Mg3CdS3Se (Cm)

Mg3CdS3Se was built from Zn4S3Se (Cm; itself made from ZnS by substitution) by replacing Zn by Cd, then replacing 75% of the Cd by Mg in an ordered pattern.

How was it computed?
We optimised the atoms and lattice with plane-wave r2SCAN in our DFT code, keeping the symmetry. We then ran the hybrid HSE06 (our DFT code) on the result. For comparison we relaxed it with PBEsol (our DFT code).

Computing times, on virtual CPUs of a shared AMD EPYC server
Method | k-points | One run
r2SCAN (our DFT code) | 6×4×6 | 97 s on 1 CPU
PBEsol (our DFT code) | 6×4×6 | 40 s on 1 CPU
r2SCAN+D3(BJ) (our DFT code) | 6×4×6 | 40 s on 1 CPU
TASK (VASP) | 6×4×6 | not given
HSE06 (our DFT code) | 3×2×3 | 45 s on 1 CPU
One run is the wall time to compute the 8-atom cell from scratch, at fixed geometry with those k-points, plus any analysis of its bands, orbitals and charges, which differs between methods.

The formation energy's elemental references include the S8 molecule.

Where are the atoms?
The crystal is monoclinic, Cm (No. 8), with a = 15.033 Å, b = 4.111 Å, c = 7.096 Å, β = 118.0°. Its sites are S 2a (0.0590, 0, 0.726), 2a (0.3166, 0, 0.659), 2a (0.5584, 0, 0.226); Mg 2a (0.0057, 0, 0.339), 2a (0.2443, 0, 0.903), 2a (0.5028, 0, 0.837); Cd 2a (0.7504, 0, 0.424); Se 2a (0.8126, 0, 0.136). Cd has 3 S at 2.54 to 2.55 and 1 Se at 2.62 Å.

What is known of its stability?
At 0 K, r2SCAN finds no imaginary vibration at the zone centre. Its r2SCAN energy of mixing from Cd4S3Se and Mg4S3Se in the Cm structure is +3 meV/atom.

What does the calculation predict?
Property | r2SCAN | HSE06 | PBEsol
Band gap (eV) | 2.94 | 3.40 | 2.27
Formation energy (eV/atom) | −1.411 | n/a | −1.182
Volume per atom (Å³) | 24.20 | n/a | 23.93
Mean static permittivity | 7.0 | n/a | 7.5
Bulk modulus (GPa) | n/a | n/a | 55
Harmonic-mean electron mass (m_e) | 0.242 | n/a | 0.209

In r2SCAN the gap is direct; the valence edge is mainly Se p and S p; the conduction edge is mainly Cd s, Mg s and S s. Local-orbital rev-vdW-DF2 in the program CP2K has no result, as it failed a test of convergence.